Relaxed structures: BaAl2O4

A uniaxial stress strained BaAl2O4 along [0001]. Positive strain is tensile. The atoms and the rest of the lattice relaxed, so that the only stress is the imposed one.

BaAl2O4 (P6322), relaxed in MS2 (VASP):
{"group": "P6_322", "cell": {"a": 5.196, "c": 8.882}, "sites": [["Al", "4f", "1/3", "2/3", 0.054], ["Ba", "2b", 0, 0, 0.25], ["O", "2c", "1/3", "2/3", 0.25], ["O", "6g", 0, 0.3527, 0.5]]}

BaAl2O4 (P6322), -1.2% uniaxial strain along [0001], relaxed in HSE06 (VASP):
{"group": "P6_322", "cell": {"a": 5.224, "c": 8.781}, "sites": [["Al", "4f", "1/3", "2/3", 0.053], ["Ba", "2b", 0, 0, 0.25], ["O", "2c", "1/3", "2/3", 0.25], ["O", "6g", 0, 0.3546, 0.5]]}

BaAl2O4 (P6322), -1.2% uniaxial strain along [0001], relaxed in PBEsol (VASP):
{"group": "P6_322", "cell": {"a": 5.201, "c": 8.772}, "sites": [["Al", "4f", "1/3", "2/3", 0.0523], ["Ba", "2b", 0, 0, 0.25], ["O", "2c", "1/3", "2/3", 0.25], ["O", "6g", 0, 0.3476, 0.5]]}

BaAl2O4 (P6322), -1.2% uniaxial strain along [0001], relaxed in r2SCAN (VASP):
{"group": "P6_322", "cell": {"a": 5.218, "c": 8.786}, "sites": [["Al", "4f", "1/3", "2/3", 0.053], ["Ba", "2b", 0, 0, 0.25], ["O", "2c", "1/3", "2/3", 0.25], ["O", "6g", 0, 0.3539, 0.5]]}

BaAl2O4 (P6322), -1.2% uniaxial strain along [0001], relaxed in MS2 (VASP):
{"group": "P6_322", "cell": {"a": 5.211, "c": 8.775}, "sites": [["Al", "4f", "1/3", "2/3", 0.0529], ["Ba", "2b", 0, 0, 0.25], ["O", "2c", "1/3", "2/3", 0.25], ["O", "6g", 0, 0.3529, 0.5]]}

BaAl2O4 (P6322), +1.2% uniaxial strain along [0001], relaxed in HSE06 (VASP):
{"group": "P6_322", "cell": {"a": 5.196, "c": 8.994}, "sites": [["Al", "4f", "1/3", "2/3", 0.0551], ["Ba", "2b", 0, 0, 0.25], ["O", "2c", "1/3", "2/3", 0.25], ["O", "6g", 0, 0.3544, 0.5]]}

BaAl2O4 (P6322), +1.2% uniaxial strain along [0001], relaxed in PBEsol (VASP):
{"group": "P6_322", "cell": {"a": 5.171, "c": 8.985}, "sites": [["Al", "4f", "1/3", "2/3", 0.0545], ["Ba", "2b", 0, 0, 0.25], ["O", "2c", "1/3", "2/3", 0.25], ["O", "6g", 0, 0.3473, 0.5]]}

BaAl2O4 (P6322), +1.2% uniaxial strain along [0001], relaxed in r2SCAN (VASP):
{"group": "P6_322", "cell": {"a": 5.19, "c": 8.999}, "sites": [["Al", "4f", "1/3", "2/3", 0.0551], ["Ba", "2b", 0, 0, 0.25], ["O", "2c", "1/3", "2/3", 0.25], ["O", "6g", 0, 0.3536, 0.5]]}

BaAl2O4 (P6322), +1.2% uniaxial strain along [0001], relaxed in MS2 (VASP):
{"group": "P6_322", "cell": {"a": 5.182, "c": 8.988}, "sites": [["Al", "4f", "1/3", "2/3", 0.055], ["Ba", "2b", 0, 0, 0.25], ["O", "2c", "1/3", "2/3", 0.25], ["O", "6g", 0, 0.3526, 0.5]]}

BaAl2O4 (P6322), +2.4% uniaxial strain along [0001], relaxed in HSE06 (VASP):
{"group": "P6_322", "cell": {"a": 5.181, "c": 9.101}, "sites": [["Al", "4f", "1/3", "2/3", 0.056], ["Ba", "2b", 0, 0, 0.25], ["O", "2c", "1/3", "2/3", 0.25], ["O", "6g", 0, 0.3543, 0.5]]}

BaAl2O4 (P6322), +2.4% uniaxial strain along [0001], relaxed in PBEsol (VASP):
{"group": "P6_322", "cell": {"a": 5.158, "c": 9.092}, "sites": [["Al", "4f", "1/3", "2/3", 0.0554], ["Ba", "2b", 0, 0, 0.25], ["O", "2c", "1/3", "2/3", 0.25], ["O", "6g", 0, 0.3472, 0.5]]}

BaAl2O4 (P6322), +2.4% uniaxial strain along [0001], relaxed in r2SCAN (VASP):
{"group": "P6_322", "cell": {"a": 5.176, "c": 9.106}, "sites": [["Al", "4f", "1/3", "2/3", 0.056], ["Ba", "2b", 0, 0, 0.25], ["O", "2c", "1/3", "2/3", 0.25], ["O", "6g", 0, 0.3536, 0.5]]}

BaAl2O4 (P6322), +2.4% uniaxial strain along [0001], relaxed in MS2 (VASP):
{"group": "P6_322", "cell": {"a": 5.168, "c": 9.095}, "sites": [["Al", "4f", "1/3", "2/3", 0.056], ["Ba", "2b", 0, 0, 0.25], ["O", "2c", "1/3", "2/3", 0.25], ["O", "6g", 0, 0.3526, 0.5]]}

BaAl2O4 (P6322), +2.4% uniaxial strain along [0001], other dimensions held, relaxed in HSE06 (VASP):
{"group": "P6_322", "cell": {"a": 5.209, "c": 9.101}, "sites": [["Al", "4f", "1/3", "2/3", 0.0559], ["Ba", "2b", 0, 0, 0.25], ["O", "2c", "1/3", "2/3", 0.25], ["O", "6g", 0, 0.3566, 0.5]]}

BaAl2O4 (P6322), +2.4% uniaxial strain along [0001], other dimensions held, relaxed in PBEsol (VASP):
{"group": "P6_322", "cell": {"a": 5.186, "c": 9.092}, "sites": [["Al", "4f", "1/3", "2/3", 0.0554], ["Ba", "2b", 0, 0, 0.25], ["O", "2c", "1/3", "2/3", 0.25], ["O", "6g", 0, 0.3494, 0.5]]}

BaAl2O4 (P6322), +2.4% uniaxial strain along [0001], other dimensions held, relaxed in r2SCAN (VASP):
{"group": "P6_322", "cell": {"a": 5.204, "c": 9.106}, "sites": [["Al", "4f", "1/3", "2/3", 0.056], ["Ba", "2b", 0, 0, 0.25], ["O", "2c", "1/3", "2/3", 0.25], ["O", "6g", 0, 0.3558, 0.5]]}

BaAl2O4 (P6322), +2.4% uniaxial strain along [0001], other dimensions held, relaxed in MS2 (VASP):
{"group": "P6_322", "cell": {"a": 5.196, "c": 9.095}, "sites": [["Al", "4f", "1/3", "2/3", 0.0559], ["Ba", "2b", 0, 0, 0.25], ["O", "2c", "1/3", "2/3", 0.25], ["O", "6g", 0, 0.3548, 0.5]]}
